Mg4ZnS5 (C2/m)

Mg4ZnS5 was modelled from Mg4ZnO5 (C2/m; itself made from MgO by substitution) by replacing O by S.

How was it computed?
VASP relaxed the cell in PBE, with PBE PAW potentials (Mg, S, Zn), a 520 eV cutoff, Gaussian smearing of 0.02 eV. That geometry also served for r2SCAN (VASP). A copy was also relaxed with the machine-learned potential MACE-MPA-0.

Computing times, on virtual CPUs of a shared server
Method | k-points | One run
PBE (VASP) | 7×7×7 | 4 min on 1 CPU
r2SCAN (VASP) | 7×7×7 | 7.2 min on 4 CPUs
MACE-MPA-0 | n/a | under 1 s on 1 CPU
One run is the wall time to compute the 10-atom cell from scratch, at fixed geometry with those k-points, plus any analysis of its bands, orbitals and charges, which differs between methods.

The formation energy's elemental references include the S8 molecule.

What does the calculation predict?
Property | PBE | MACE-MPA-0 | r2SCAN
Band gap (eV) | 1.87 | n/a | 2.42
Formation energy (eV/atom) | −1.237 | −1.239 | n/a
Volume per atom (Å³) | 17.60 | 17.50 | n/a
Bulk modulus (GPa) | 77 | 73 | n/a
Harmonic-mean electron mass (m_e) | 0.362 | n/a | 0.386
Harmonic-mean hole mass (m_e) | 0.64 | n/a | 0.65
Shear modulus (GPa) | 49 | 46 | n/a

In PBE the gap is indirect; the valence edge is mainly S p; the conduction edge is mainly Zn s and Mg s.

What is known of its stability?
At 0 K, PBE finds no imaginary vibration at the zone centre.

Where are the atoms?
data_Mg4ZnS5
_symmetry_space_group_name_H-M 'C2/m'
_symmetry_Int_Tables_number 12
_cell_length_a 12.194
_cell_length_b 3.679
_cell_length_c 9.007
_cell_angle_alpha 90
_cell_angle_beta 119.42
_cell_angle_gamma 90
loop_
_atom_site_label
_atom_site_fract_x
_atom_site_fract_y
_atom_site_fract_z
S1 0.6988 0 0.2977
S2 0.9018 0 0.0974
S3 0 0.5 0.5
Mg1 0.0997 0 0.3984
Mg2 0.2994 0 0.1993
Zn1 0 0.5 0

Mg has 6 S at 2.59 to 2.63 Å; Zn has 6 S at 2.57 to 2.58 Å.